Relaxed structures: SiGe

The amount of P in SiGe was varied, by putting it in place of one Ge atom (site 2 of 7) in cells of 42 and 14 atoms. In each cell the atoms and the lattice relaxed.

SiGe (R3m), relaxed in r2SCAN (VASP):
{"group": "R3m", "cell": {"a": 3.923, "c": 67.237}, "sites": [["Ge", "3a", 0, 0, 0.0351], ["Ge", "3a", 0, 0, 0.0717], ["Ge", "3a", 0, 0, 0.1794], ["Ge", "3a", 0, 0, 0.3211], ["Ge", "3a", 0, 0, 0.4653], ["Ge", "3a", 0, 0, 0.6416], ["Ge", "3a", 0, 0, 0.7858], ["Si", "3a", 0, 0, 0.2152], ["Si", "3a", 0, 0, 0.3567], ["Si", "3a", 0, 0, 0.5009], ["Si", "3a", 0, 0, 0.606], ["Si", "3a", 0, 0, 0.7502], ["Si", "3a", 0, 0, 0.893], ["Si", "3a", 0, 0, 0.9281]]}

SiGe (R3m), relaxed in PBEsol (VASP):
{"group": "R3m", "cell": {"a": 3.921, "c": 67.164}, "sites": [["Ge", "3a", 0, 0, 0.2142], ["Ge", "3a", 0, 0, 0.3584], ["Ge", "3a", 0, 0, 0.5347], ["Ge", "3a", 0, 0, 0.6789], ["Ge", "3a", 0, 0, 0.8206], ["Ge", "3a", 0, 0, 0.9283], ["Ge", "3a", 0, 0, 0.9649], ["Si", "3a", 0, 0, 0.0719], ["Si", "3a", 0, 0, 0.107], ["Si", "3a", 0, 0, 0.2498], ["Si", "3a", 0, 0, 0.3941], ["Si", "3a", 0, 0, 0.4991], ["Si", "3a", 0, 0, 0.6433], ["Si", "3a", 0, 0, 0.7848]]}

P substituting for Ge (site 2 of 7) in SiGe (R3m), 4.76% P, relaxed in r2SCAN (VASP):
42
Lattice="0.0063 6.7867 0.002 5.8806 -3.3879 0.002 -1.9734 -1.1393 -22.3001" pbc="T T T"
Ge 0.005 -0.011 -21.494
Ge 3.904 -0.007 -21.49
Ge 1.957 3.404 -21.492
Ge 3.918 -2.268 -20.634
Ge 1.953 1.135 -20.634
Ge -0.01 4.516 -20.633
Si 3.918 -2.264 -18.234
Si 1.957 1.133 -18.234
Si -0.002 4.521 -18.233
Si 1.953 -1.133 -17.499
Si -0.007 2.258 -17.492
Si 3.916 2.26 -17.49
Si 1.954 -1.133 -15.141
Si -0.007 2.259 -15.137
Si 3.917 2.26 -15.135
Si -0.011 -0.007 -14.405
Si 3.911 -0.003 -14.393
Si 1.953 3.389 -14.403
Ge -0.008 -0.005 -12.002
Ge 3.914 -0.001 -11.982
Ge 1.956 3.391 -12
Si 3.91 -2.272 -11.202
Si 1.946 1.131 -11.202
Si -0.001 4.522 -11.204
Ge 3.914 -2.275 -8.808
Ge 1.945 1.136 -8.808
Ge 0.009 4.527 -8.81
Ge 1.972 -1.123 -7.953
Ge 3.918 2.238 -7.95
Ge -0.025 2.27 -7.952
Si 1.999 -1.107 -5.566
Si 3.923 2.211 -5.563
Si -0.046 2.289 -5.565
Ge -0.006 -0.001 -4.784
P 3.917 0 -4.813
Ge 1.961 3.391 -4.782
Ge 3.928 0.007 -2.377
Ge 0.004 0.003 -2.347
Ge 1.969 3.397 -2.345
Si 3.923 -2.262 -1.585
Si 1.96 1.137 -1.585
Si 0.013 4.53 -1.585

P substituting for Ge (site 2 of 7) in SiGe (R3m), 4.76% P, relaxed in PBEsol (VASP):
42
Lattice="0.0054 6.7825 0.0026 5.8766 -3.3866 0.0026 -1.9754 -1.1405 -22.2731" pbc="T T T"
Ge 0.002 -0.015 -21.465
Ge 3.895 -0.011 -21.46
Ge 1.951 3.402 -21.462
Ge 3.912 -2.271 -20.604
Ge 1.947 1.134 -20.604
Ge -0.017 4.51 -20.604
Si 3.912 -2.266 -18.207
Si 1.951 1.131 -18.207
Si -0.007 4.515 -18.205
Si 1.949 -1.135 -17.479
Si -0.011 2.255 -17.469
Si 3.91 2.256 -17.467
Si 1.95 -1.134 -15.122
Si -0.011 2.256 -15.116
Si 3.911 2.256 -15.113
Si -0.013 -0.008 -14.392
Si 3.905 -0.005 -14.375
Si 1.949 3.386 -14.389
Ge -0.009 -0.006 -11.992
Ge 3.909 -0.003 -11.967
Ge 1.953 3.388 -11.989
Si 3.907 -2.273 -11.192
Si 1.942 1.13 -11.192
Si -0.002 4.519 -11.194
Ge 3.912 -2.277 -8.8
Ge 1.941 1.136 -8.8
Ge 0.01 4.525 -8.802
Ge 1.972 -1.122 -7.946
Ge 3.914 2.234 -7.941
Ge -0.028 2.269 -7.944
Si 2 -1.105 -5.56
Si 3.92 2.208 -5.555
Si -0.047 2.288 -5.558
Ge -0.005 -0.001 -4.776
P 3.914 0 -4.803
Ge 1.959 3.389 -4.774
Ge 3.923 0.005 -2.377
Ge 0.003 0.002 -2.341
Ge 1.966 3.394 -2.339
Si 3.919 -2.261 -1.582
Si 1.958 1.135 -1.582
Si 0.01 4.526 -1.581

P substituting for Ge (site 2 of 7) in SiGe (R3m), 14.3% P, relaxed in r2SCAN (VASP):
14
Lattice="1.9639 3.4016 0 -1.9639 3.4016 0 0 -2.2677 21.9741" pbc="T T T"
Ge 0 4.535 0.726
Ge 0 2.268 1.58
Si 0 2.268 3.982
Si 0 0 4.708
Si 0 0 7.062
Si 0 4.535 7.788
Ge 0 4.535 10.196
Si 0 2.268 10.982
Ge 0 2.268 13.377
Ge 0 0 14.228
Si 0 0 16.612
P 0 4.535 17.212
Ge 0 4.535 19.565
Si 0 2.268 20.307

P substituting for Ge (site 2 of 7) in SiGe (R3m), 14.3% P, relaxed in PBEsol (VASP):
14
Lattice="1.9635 3.4008 0 -1.9635 3.4008 0 0 -2.2672 21.9192" pbc="T T T"
Ge 0 4.534 0.725
Ge 0 2.267 1.576
Si 0 2.267 3.976
Si 0 0 4.694
Si 0 0 7.048
Si 0 4.534 7.764
Ge 0 4.534 10.169
Si 0 2.267 10.951
Ge 0 2.267 13.345
Ge 0 0 14.193
Si 0 0 16.575
P 0 4.534 17.168
Ge 0 4.534 19.517
Si 0 2.267 20.252
